C6H14As4O4Te2 (P-1)

C6H14As4O4Te2 was built from C6H14N4O4S2 (P-1) by replacing S by Te, then replacing N by As.

The geometry is from r2SCAN+D3(BJ) (our DFT code, 500 eV cutoff) under symmetry constraints. Single-point runs followed with the hybrid HSE06+D3(BJ) (our DFT code).

Computing times, on virtual CPUs of a shared AMD EPYC server
Method | k-points | One run
r2SCAN+D3(BJ) (our DFT code) | 3×3×2 | 81 s on 1 CPU
r2SCAN+D3(BJ) (VASP) | 3×3×2 | not given
r2SCAN0 (VASP) | 2×2×1 | not given
HSE06+D3(BJ) (our DFT code) | 3×3×2 | 1.9 min on 2 CPUs
One run is the wall time to compute the 30-atom cell from scratch, at fixed geometry with those k-points, plus any analysis of its bands, orbitals and charges, which differs between methods. Semilocal runs correct the energies, forces and stresses of HSE06+D3(BJ) (our DFT code) for a coarse k-mesh, and a single run's time leaves them out.

An atom moved by 1.7 Å as the cell relaxed, so its bonds may not be those that it was built with. The cell's proportions changed by 38% as it relaxed. Spin-orbit coupling is left out of the properties listed below, though the crystal holds Te. The formation energy's elemental references include diamond-cubic C. The HSE06+D3(BJ) k-mesh is coarse, which can put its gap about 0.05 eV off.

The crystal is triclinic, P-1 (No. 2), with a = 5.972 Å, b = 7.812 Å, c = 10.447 Å, α = 101.7°, β = 105.5°, γ = 101.2°. Its sites are H 2i (0.114, 0.683, 0.1064), 2i (0.742, 0.286, 0.0680), 2i (0.402, 0.718, 0.3676), 2i (0.208, 0.126, 0.5536), 2i (0.522, 0.450, 0.2407), 2i (0.516, 0.221, 0.2393), 2i (0.334, 0.332, 0.3204); C 2i (0.425, 0.178, 0.8186), 2i (0.090, 0.528, 0.5734), 2i (0.502, 0.349, 0.2979); As 2i (0.311, 0.631, 0.0520), 2i (0.447, 0.105, 0.6356); O 2i (0.034, 0.514, 0.6743), 2i (0.310, 0.591, 0.5702); Te 2i (0.147, 0.057, 0.8695).

Method | Band gap (eV) | Formation energy (eV/atom) | Volume per atom (Å³)
r2SCAN+D3(BJ) | 0.73 | −0.053 | 14.79
HSE06+D3(BJ) | 1.27 | n/a | n/a

In r2SCAN+D3(BJ) the gap is indirect; the valence edge is mainly Te p; the conduction edge is mainly C p and Te p. r2SCAN0 typically makes a semiconductor's gap 0.7 eV too wide. The hybrid r2SCAN0 in the program VASP disagrees on the band gap, giving 2.20 eV. mBJ in the program VASP has no result, as it failed a test of convergence. The machine-learned potential SevenNet-l3i5+D3(BJ) has no result, as it relaxes the crystal to another structure.

At 0 K, rVV10 in our DFT code finds no imaginary vibration at the zone centre.